Computed properties of Cs6Cl5Br (Cmmm)

The starting structure is that of CsCl (Pm-3m), with 1/6 of the Cl replaced by Br in one ordered arrangement.

Method
PBEsol: plane-wave DFT (GPAW), gave the structure
MACE-MPA-0: machine-learned potential, relaxed for itself
PBE: plane-wave DFT (VASP), at the PBEsol geometry

Computing times, on virtual CPUs of a shared server
Method | k-points | One run
PBEsol (GPAW) | 3×3×6 | 3.9 min on 2 CPUs
PBE (VASP) | 3×3×6 | not given
MS2 (VASP) | 3×3×6 | not given
HSE06 (VASP) | 2×2×3 | not given
MACE-MPA-0 | n/a | under 1 s on 1 CPU
One run is the wall time to compute the 12-atom cell from scratch, at fixed geometry with those k-points, plus any analysis of its bands, orbitals and charges, which differs between methods.

The formation energy's elemental references include the Br2 molecule.

Structure
The crystal is orthorhombic (Cmmm). Its primitive cell in JSON:
{"lattice_angstrom": [[4.0962, -12.289, 0.0], [4.0962, 12.289, 0.0], [0.0, 0.0, 4.0946]], "species": ["Cl", "Cl", "Cl", "Cl", "Cl", "Br", "Cs", "Cs", "Cs", "Cs", "Cs", "Cs"], "fractional": [[0.5, 0.5, 0.5], [0.1672, 0.8328, 0.5], [0.332, 0.668, 0.5], [0.668, 0.332, 0.5], [0.8328, 0.1672, 0.5], [0.0, 0.0, 0.5], [0.6595, 0.8302, 0.0], [0.1698, 0.3405, 0.0], [0.3405, 0.1698, 0.0], [0.5, 0.0, 0.0], [0.8302, 0.6595, 0.0], [0.0, 0.5, 0.0]]}

Properties
Property | Method and value
Formation energy (eV/atom) | PBEsol gives −1.995, MACE-MPA-0 gives −1.994
Bulk modulus (GPa) | PBEsol gives 18, MACE-MPA-0 gives 15
Mean electronic permittivity | PBE gives 2.96
Shear modulus (GPa) | PBEsol gives 11, MACE-MPA-0 gives 7

Stability
At 0 K, PBEsol finds no imaginary vibration at the zone centre.